Crystal record: BaBi2S4 (Cmcm)

BaBi2S4 was derived from SrBi2S4 (Cmcm) by replacing Sr by Ba.

The geometry is from HSE06 (our DFT code, 420 eV cutoff) under symmetry constraints. Single-point runs followed with the hybrid DD-r2SCANH+SOC (our DFT code). Values from r2SCAN (our DFT code) and the machine-learned potential PET-OMat-S follow a separate relaxation.

Computing times, on virtual CPUs of a shared AMD EPYC server
Method | k-points | One run
HSE06 (our DFT code) | 7×7×2 | 61 s on 6 CPUs
r2SCAN (our DFT code) | 7×7×2 | 1.8 min on 1 CPU
TASK (GPAW) | 7×7×2 | not given
DD-r2SCANH+SOC (our DFT code) | 4×4×1 | 1.9 min on 6 CPUs
PET-OMat-S | n/a | under 1 s on 1 CPU
One run is the wall time to compute the 14-atom cell from scratch, at fixed geometry with those k-points, plus any analysis of its bands, orbitals and charges, which differs between methods. One run of DD-r2SCANH+SOC (our DFT code) leaves out the run for its permittivity.

The formation energy's elemental references include the S8 molecule. DD-r2SCANH is a dielectric-dependent global hybrid on r2SCAN, whose share of exact exchange is 1/ε∞. By the cell's electronic permittivity in r2SCAN, 1/ε∞ is 10.2%.

Property | Method and value
Band gap (eV) | HSE06 gives 1.50, r2SCAN gives 1.22, DD-r2SCANH+SOC gives 0.92
Formation energy (eV/atom) | HSE06 gives −0.940, r2SCAN gives −1.048, PET-OMat-S gives −0.867
Volume per atom (Å³) | HSE06 gives 27.37, r2SCAN gives 27.59, PET-OMat-S gives 28.13
Bulk modulus (GPa) | PET-OMat-S gives 52
Harmonic-mean electron mass (m_e) | r2SCAN gives 0.281
Shear modulus (GPa) | PET-OMat-S gives 21
Debye temperature from elasticity (K) | PET-OMat-S gives 207
Highest TO phonon at Γ (cm⁻¹) | PET-OMat-S gives 276

In HSE06 the gap is direct. r2SCAN+D4 in our DFT code has no result, as its dispersion term jumps near this geometry.

At 0 K, PBEsol in our DFT code finds it unstable, with imaginary vibration at the zone centre (down to 30i cm⁻¹).

The crystal is orthorhombic, Cmcm (No. 63), with a = 4.101 Å, b = 13.502 Å, c = 13.839 Å. Its sites are S 4a (0, 0, 0), 4c (0, 0.5565, 1/4), 8f (0, 0.2663, 0.1132); Ba 4c (0, 0.1119, 3/4); Bi 8f (0, 0.6340, 0.0699). Ba has 6 S at 3.06 to 3.24 Å; Bi has 6 S at 2.70 to 2.90 Å.